Relaxed structures: CdSiN2

One point defect at a time was put into CdSiN2: N vacancy (4-fold site); Cd vacancy; Si interstitial. The perfect cell has 28 atoms. Its lattice was held, and the atoms relaxed.

A neutral N vacancy (4-fold site) in CdSiN2 (R3m), 28-atom cell, spin-polarized, relaxed in PBE (Quantum ESPRESSO):
{"group": "R3", "cell": {"a": 8.378, "c": 17.304}, "sites": [["Cd", "3a", 0, 0, 0.5033], ["Cd", "9b", 0.0405, 0.8345, 0.1628], ["Cd", "9b", 0.1491, 0.4235, 0.5031], ["N", "3a", 0, 0, 0.6395], ["N", "9b", 0.0487, 0.8089, 0.3064], ["N", "9b", 0.0579, 0.8112, 0.7704], ["N", "9b", 0.1411, 0.4257, 0.637], ["N", "9b", 0.1451, 0.4217, 0.1033], ["Si", "3a", 0, 0, 0.0067], ["Si", "9b", 0.047, 0.8086, 0.6751], ["Si", "9b", 0.1439, 0.4299, 0.008]]}

A neutral Cd vacancy in CdSiN2 (R3m), 28-atom cell, spin-polarized, relaxed in PBE (Quantum ESPRESSO):
{"group": "R3", "cell": {"a": 8.378, "c": 17.304}, "sites": [["Cd", "9b", 0.0656, 0.8108, 0.5966], ["Cd", "9b", 0.1442, 0.4137, 0.9312], ["N", "3a", 0, 0, 0.0711], ["N", "3a", 0, 0, 0.5336], ["N", "9b", 0.0491, 0.8085, 0.7307], ["N", "9b", 0.0614, 0.8161, 0.1995], ["N", "9b", 0.1398, 0.4286, 0.0669], ["N", "9b", 0.1625, 0.4584, 0.5296], ["Si", "3a", 0, 0, 0.4376], ["Si", "9b", 0.0502, 0.8176, 0.1037], ["Si", "9b", 0.1479, 0.4343, 0.4337]]}

A neutral Si interstitial in CdSiN2 (R3m), 28-atom cell, relaxed in PBE (Quantum ESPRESSO):
29
Lattice="4.75 -0.9141 -5.7679 3.1667 3.6566 5.7679 1.5833 -4.5707 5.7679" pbc="T T T"
N 4.865 -1.109 -4.041
N 3.561 -1.647 -0.461
N 7.382 1.288 -0.472
N 4.653 0.863 -0.354
N 6.44 -1.771 -0.28
Si 6.223 -5.241 0.061
Si 6.171 0.026 0.079
Si 4.833 -2.627 0.26
Si 3.12 -0.051 0.282
Si 8.069 0.913 1.203
N 6.632 0.134 1.727
N 4.817 -2.772 1.921
N 3.176 -0.106 1.937
Cd 2.922 -3.473 2.707
Cd 4.986 -0.881 2.91
Cd 6.361 -3.765 3.054
Cd 3.23 1.725 3.118
Cd 1.769 -1.091 3.245
Cd 8.144 -0.952 3.172
Cd 6.285 2.004 3.15
Si 5.095 0.527 5.147
N 4.84 -1.32 5.322
N 3.135 -3.637 5.443
N 7.834 -0.745 5.467
Si 6.332 -1.932 6.044
Si 3.27 -1.881 6.09
N 4.663 0.952 6.674
N 6.341 -1.815 7.687
N 3.192 -1.826 7.753
